Relaxed structures: CaPdO3

In CaPdO3, one Ca atom in 6 was replaced by Na or Sr. All runs used one cell of 30 atoms, in which the atoms and the lattice relaxed.

CaPdO3 (P6322), relaxed in r2SCAN (VASP):
{"group": "P6_322", "cell": {"a": 5.436, "c": 5.322}, "sites": [["Ca", "2d", "1/3", "2/3", 0.75], ["O", "6g", 0, 0.2784, 0], ["Pd", "2b", 0, 0, 0.25]]}

CaPdO3 (P6322), relaxed in MS0 (VASP):
{"group": "P6_322", "cell": {"a": 5.462, "c": 5.306}, "sites": [["Ca", "2c", "1/3", "2/3", 0.25], ["O", "6g", 0, 0.2766, 0.5], ["Pd", "2b", 0, 0, 0.25]]}

Na substituting for Ca in CaPdO3 (P6322), 1 in 6, spin-polarized, relaxed in r2SCAN (VASP):
{"group": "R32", "cell": {"a": 9.422, "c": 15.945}, "sites": [["Ca", "6c", 0, 0, 0.3326], ["Ca", "9e", 0, 0.3345, 0.5], ["Na", "3a", 0, 0, 0], ["O", "18f", 0.0897, 0.5745, 0.5824], ["O", "18f", 0.0917, 0.5735, 0.9166], ["O", "18f", 0.0932, 0.8533, 0.5841], ["Pd", "9d", 0, 0.6682, 0], ["Pd", "9e", 0, 0.6677, 0.5]]}

Na substituting for Ca in CaPdO3 (P6322), 1 in 6, spin-polarized, relaxed in PBEsol (Quantum ESPRESSO) (doubtful):
{"group": "R32", "cell": {"a": 9.359, "c": 15.982}, "sites": [["Ca", "6c", 0, 0, 0.3324], ["Ca", "9e", 0, 0.3346, 0.5], ["Na", "3a", 0, 0, 0], ["O", "18f", 0.0889, 0.5736, 0.5823], ["O", "18f", 0.0921, 0.5723, 0.9164], ["O", "18f", 0.0934, 0.8546, 0.5842], ["Pd", "9d", 0, 0.6673, 0], ["Pd", "9e", 0, 0.6684, 0.5]]}

Na substituting for Ca in CaPdO3 (P6322), 1 in 6, spin-polarized, relaxed in MS0 (VASP):
{"group": "R32", "cell": {"a": 9.468, "c": 15.897}, "sites": [["Ca", "6c", 0, 0, 0.3319], ["Ca", "9e", 0, 0.3341, 0.5], ["Na", "3a", 0, 0, 0], ["O", "18f", 0.0891, 0.575, 0.5824], ["O", "18f", 0.0909, 0.574, 0.9166], ["O", "18f", 0.0925, 0.8521, 0.5841], ["Pd", "9d", 0, 0.6682, 0], ["Pd", "9e", 0, 0.6678, 0.5]]}

Sr substituting for Ca in CaPdO3 (P6322), 1 in 6, relaxed in r2SCAN (VASP):
{"group": "R32", "cell": {"a": 9.501, "c": 16.003}, "sites": [["Ca", "6c", 0, 0, 0.3321], ["Ca", "9e", 0, 0.3319, 0.5], ["O", "18f", 0.0846, 0.5722, 0.582], ["O", "18f", 0.0909, 0.5716, 0.9159], ["O", "18f", 0.0913, 0.8527, 0.5843], ["Pd", "9d", 0, 0.6632, 0], ["Pd", "9e", 0, 0.6696, 0.5], ["Sr", "3a", 0, 0, 0]]}

Sr substituting for Ca in CaPdO3 (P6322), 1 in 6, relaxed in PBEsol (Quantum ESPRESSO):
{"group": "R32", "cell": {"a": 9.419, "c": 16.036}, "sites": [["Ca", "6c", 0, 0, 0.1678], ["Ca", "9d", 0, 0.3319, 0], ["O", "18f", 0.0854, 0.5716, 0.0821], ["O", "18f", 0.0915, 0.5709, 0.4159], ["O", "18f", 0.0919, 0.854, 0.0843], ["Pd", "9d", 0, 0.6697, 0], ["Pd", "9e", 0, 0.6633, 0.5], ["Sr", "3b", 0, 0, 0.5]]}

Sr substituting for Ca in CaPdO3 (P6322), 1 in 6, relaxed in MS0 (VASP):
{"group": "R32", "cell": {"a": 9.546, "c": 15.951}, "sites": [["Ca", "6c", 0, 0, 0.1676], ["Ca", "9d", 0, 0.3322, 0], ["O", "18f", 0.0844, 0.573, 0.0822], ["O", "18f", 0.0905, 0.5723, 0.4159], ["O", "18f", 0.0908, 0.8515, 0.0843], ["Pd", "9d", 0, 0.6695, 0], ["Pd", "9e", 0, 0.6632, 0.5], ["Sr", "3b", 0, 0, 0.5]]}
